Relaxed structures from a DFT study of As on Ge's site in GeTe (R3m)

They can include metastable forms and reference structures, such as a clean host or a free molecule. Learned potentials proposed many of the starting structures, and made any amorphous part.

A periodic cell (AsGe24Te25, charge +1), relaxed in DD-RSH-CAM:
50
Lattice="0 0 -10.8076 10.4285 6.0209 -3.6025 0 -12.0418 -3.6025" pbc="T T T"
As 10.391 -6.037 -17.984
Ge 8.336 -4.816 -14.451
Ge 10.424 -1.201 -14.445
Te 0.016 -9.63 -12.967
Te 2.099 -6.028 -12.957
Te 6.281 -6.017 -12.953
Te 4.192 -2.408 -12.951
Te 6.284 1.212 -12.958
Te 8.386 4.84 -12.978
Te 8.37 -2.395 -12.946
Ge 4.156 -7.238 -10.873
Ge 2.061 -3.64 -10.891
Ge 6.224 -3.616 -10.869
Ge 10.418 -3.626 -10.861
Ge 4.163 -0.004 -10.904
Ge 8.326 -0.008 -10.862
Ge 6.228 3.591 -10.848
Ge 10.427 3.607 -10.847
Te 0.019 -4.809 -9.353
Te 4.186 -4.806 -9.355
Te 2.102 -1.203 -9.366
Te 6.265 -1.196 -9.354
Te 4.198 2.413 -9.358
Te 2.109 -8.429 -9.347
Te 8.367 -4.81 -9.337
Te 8.362 2.422 -9.348
Ge 2.067 -6.034 -7.261
Ge 6.224 -6.01 -7.303
Ge 8.306 -2.419 -7.286
Ge 6.246 1.191 -7.266
Ge 10.41 1.178 -7.263
Ge 8.317 4.803 -7.257
Ge 4.174 -2.414 -7.247
Ge 2.069 1.189 -7.243
Te 6.276 -3.608 -5.751
Te 0.019 -7.213 -5.745
Te 4.195 -7.21 -5.75
Te 2.116 -3.606 -5.746
Te 0.023 0.008 -5.725
Te 4.191 0.011 -5.742
Te 8.368 0.003 -5.747
Te 6.262 3.61 -5.746
Ge 2.088 -8.442 -3.698
Ge 4.154 -4.837 -3.658
Ge 2.063 -1.208 -3.659
Ge 6.237 -1.221 -3.657
Ge 8.336 2.374 -3.699
Ge 4.158 2.4 -3.646
Te 0.019 -2.398 -2.135
Te 2.091 1.2 -2.128

A periodic cell (AsGe24Te25, net moment 1 μB), relaxed in DD-RSH-CAM:
50
Lattice="0 0 -10.8076 10.4285 6.0209 -3.6025 0 -12.0418 -3.6025" pbc="T T T"
Te 10.426 -3.655 -16.586
Ge 8.331 -4.87 -14.456
Ge 10.413 -1.211 -14.447
Te 2.097 -6.037 -12.953
Te 6.262 1.196 -12.956
Te 6.261 -6.04 -12.93
Te 4.186 -2.411 -12.939
Te 8.357 -2.411 -12.946
Te 8.297 4.782 -12.833
Ge 6.325 3.643 -10.952
Ge 4.173 -7.254 -10.893
Ge 2.064 -3.646 -10.896
Ge 6.239 -3.632 -10.859
Ge 4.15 0.017 -10.867
Ge 8.322 -0.017 -10.871
Ge 10.379 3.617 -10.853
Te 2.051 -1.195 -9.38
Te 2.105 -8.439 -9.331
Te 0.006 -4.817 -9.349
Te 4.183 -4.823 -9.349
Te 8.387 -4.825 -9.33
Te 6.258 -1.2 -9.35
Te 4.179 2.405 -9.314
Te 8.336 2.408 -9.325
Ge 0.007 -9.649 -7.276
Ge 2.066 -6.032 -7.262
Ge 8.31 -2.423 -7.297
Ge 2.116 1.217 -7.296
Ge 6.239 1.211 -7.289
Ge 10.41 1.19 -7.255
Ge 8.326 4.799 -7.277
Ge 6.247 -6.054 -7.245
Ge 4.163 -2.43 -7.244
Te 4.174 -7.231 -5.752
Te 0.013 -7.221 -5.736
Te 2.095 -3.608 -5.743
Te 6.27 -3.619 -5.747
Te 0.016 0 -5.729
Te 4.179 0.009 -5.733
Te 8.354 -0.003 -5.746
Te 6.252 3.604 -5.733
Ge 2.096 -8.466 -3.665
Ge 4.15 -4.835 -3.667
Ge 2.08 -1.201 -3.676
Ge 6.24 -1.225 -3.661
Ge 4.141 2.383 -3.702
Ge 8.313 2.405 -3.644
Te 0.024 -2.377 -2.124
Te 2.088 1.195 -2.114
As 0.075 0.044 -0.073

A periodic cell (AsGe24Te25, charge -1), relaxed in DD-RSH-CAM:
50
Lattice="0 0 -10.8076 10.4285 6.0209 -3.6025 0 -12.0418 -3.6025" pbc="T T T"
Te 10.408 -3.691 -16.591
Ge 8.326 -4.896 -14.46
Ge 10.416 -1.215 -14.456
Te 2.103 -6.034 -12.952
Te 6.275 1.216 -12.957
Te 6.246 -6.051 -12.891
Te 4.198 -2.398 -12.934
Te 8.369 -2.405 -12.94
Te 8.26 4.766 -12.745
Ge 6.339 3.655 -10.98
Ge 4.198 -7.258 -10.925
Ge 2.066 -3.629 -10.899
Ge 6.249 -3.635 -10.857
Ge 4.121 0.011 -10.852
Ge 8.314 -0.007 -10.879
Ge 10.352 3.631 -10.857
Te 2.008 -1.188 -9.386
Te 2.119 -8.435 -9.316
Te 0.017 -4.809 -9.347
Te 4.197 -4.815 -9.343
Te 8.438 -4.813 -9.325
Te 6.261 -1.19 -9.349
Te 4.146 2.393 -9.254
Te 8.316 2.409 -9.288
Ge 0.065 -9.639 -7.321
Ge 2.081 -6.026 -7.257
Ge 6.272 -6.049 -7.25
Ge 4.159 -2.42 -7.253
Ge 8.324 -2.426 -7.297
Ge 2.157 1.243 -7.33
Ge 6.245 1.239 -7.322
Ge 10.411 1.204 -7.255
Ge 8.34 4.811 -7.288
Te 4.193 -7.223 -5.753
Te 0.024 -7.212 -5.731
Te 2.104 -3.594 -5.737
Te 6.275 -3.607 -5.744
Te 0.004 -0.003 -5.708
Te 4.185 0.026 -5.717
Te 8.363 0.014 -5.742
Te 6.243 3.603 -5.72
Ge 4.153 -4.841 -3.675
Ge 2.118 -1.151 -3.719
Ge 6.252 -1.21 -3.656
Ge 4.113 2.37 -3.745
Ge 2.072 -8.484 -3.65
Ge 8.327 2.429 -3.649
Te 0.055 -2.334 -2.12
Te 2.081 1.196 -2.109
As 0.015 0.009 -0.173
